Computed properties of Au2B2STe2Se (C2)

This crystal was built from Cu2B2SSe3 (C2) by replacing 66.7% of the Se by Te in an ordered pattern, then replacing Cu by Au.

Method
We optimised the atoms and lattice with plane-wave r2SCAN in our DFT code, keeping the symmetry. We then ran the hybrid HSE06 (VASP) on the result. For comparison we relaxed it with PBEsol (our DFT code).

Computing times, on virtual CPUs of a shared AMD EPYC server
Method | k-points | One run
r2SCAN (our DFT code) | 5×5×5 | 80 s on 1 CPU
PBEsol (our DFT code) | 5×5×5 | 47 s on 1 CPU
revTPSS (VASP) | 5×5×5 | not given
v2-sregTM (VASP) | 5×5×5 | not given
TPSSh (VASP) | 3×3×3 | not given
HSE06 (VASP) | 3×3×3 | not given
One run is the wall time to compute the 8-atom cell from scratch, at fixed geometry with those k-points, plus any analysis of its bands, orbitals and charges, which differs between methods.

A machine-learned potential finds that this structure, once disturbed, distorts and gains at least 12 meV per atom. Spin-orbit coupling is left out of the properties listed below, though the crystal holds Te. The formation energy's elemental references include the S8 molecule.

Structure
data_Au2B2STe2Se
_symmetry_space_group_name_H-M 'C2'
_symmetry_Int_Tables_number 5
_cell_length_a 11.033
_cell_length_b 6.186
_cell_length_c 5.567
_cell_angle_alpha 90
_cell_angle_beta 119.51
_cell_angle_gamma 90
loop_
_atom_site_label
_atom_site_fract_x
_atom_site_fract_y
_atom_site_fract_z
B1 0.3924 0.02 0.1475
S1 0 0.6607 0.5
Au1 0.3833 0.4963 0.5494
Se1 0 0.3447 0
Te1 0.2351 0.7863 0.1799

Properties
Property | r2SCAN | HSE06 | PBEsol
Band gap (eV) | 0.89 | 1.34 | 0.38
Formation energy (eV/atom) | 0.072 | n/a | 0.105
Volume per atom (Å³) | 20.67 | n/a | 19.91
Harmonic-mean electron mass (m_e) | 0.241 | n/a | 0.211
Harmonic-mean hole mass (m_e) | n/a | n/a | 0.57
Highest TO phonon at Γ (cm⁻¹) | 613 | n/a | 605

Stability
At 0 K, r2SCAN finds it unstable, with imaginary vibration at the zone centre (down to 28i cm⁻¹). In r2SCAN it is unstable against its elements.